Hexagonal Ba2CuZnGe2 from first principles

Ba2CuZnGe2 was built from Ba2CuZnSn2 (P-6m2) by replacing Sn by Ge.

r2SCAN: meta-GGA DFT (our DFT code), gave the structure
PBEsol: plane-wave DFT (our DFT code), relaxed for itself

Computing times, on virtual CPUs of a shared AMD EPYC server
Method | k-points | One run
r2SCAN (our DFT code) | 9×9×4 | 53 s on 1 CPU
PBEsol (our DFT code) | 9×9×4 | 54 s on 1 CPU
rSCAN (VASP) | 9×9×4 | not given
TM (VASP) | 9×9×4 | not given
HSE06 (our DFT code) | 7×7×3 | 86 s on 2 CPUs
One run is the wall time to compute the 6-atom cell from scratch, at fixed geometry with those k-points, plus any analysis of its bands, orbitals and charges, which differs between methods.

The plasma energy is the unscreened one, from the bands' slopes on the Fermi surface, which was sampled on a fine grid of its own, and not on the k-mesh. It is not the plasmon's energy, which is shifted by transitions between bands. Among metals that have been measured, Drude fits to optical data mostly come within 10% of such values for simple and noble metals. They are up to about 40% lower for transition metals and their compounds, and lower still for strongly correlated ones. The mean over directions is a root mean square, and can be far from the value in any one direction: here the values in the basal plane and along c differ by a factor of up to 8.9. In so anisotropic a metal, the value for the direction that conducts least is rough, and can be off twofold or more. The resistivity is only the part that phonons cause in a perfect, ordered crystal, by the Boltzmann equation with harmonic phonons and no thermal expansion. In tests, half of 74 compounds measured 1.1 to 2 times r2SCAN's value, or 1.2 to 2.1 times PBEsol's, in part from their defects. A quarter measured more, carbides often several times as much, and a few about a third less than was computed. The mean over directions is the inverse of the mean conductivity, and is near a polycrystal's value.

Hexagonal, P-6m2 (No. 187), with a = 4.337 Å, c = 9.902 Å
Cu 1c (1/3, 2/3, 0)
Zn 1f (2/3, 1/3, 1/2)
Ge 1d (1/3, 2/3, 1/2), 1e (2/3, 1/3, 0)
Ba 2g (0, 0, 0.242)

At 0 K, r2SCAN finds no imaginary vibration in a supercell of 108 atoms.

Property | r2SCAN | PBEsol
Formation energy (eV/atom) | −0.505 | −0.438
Volume per atom (Å³) | 26.88 | 25.86
Resistivity from phonons at 300 K (mean over directions), in μΩ cm | 40.0 | 43.4
Drude plasma energy (mean over directions), in eV | 3.14 | 3.18

It has no band gap in r2SCAN. It has none in HSE06 either.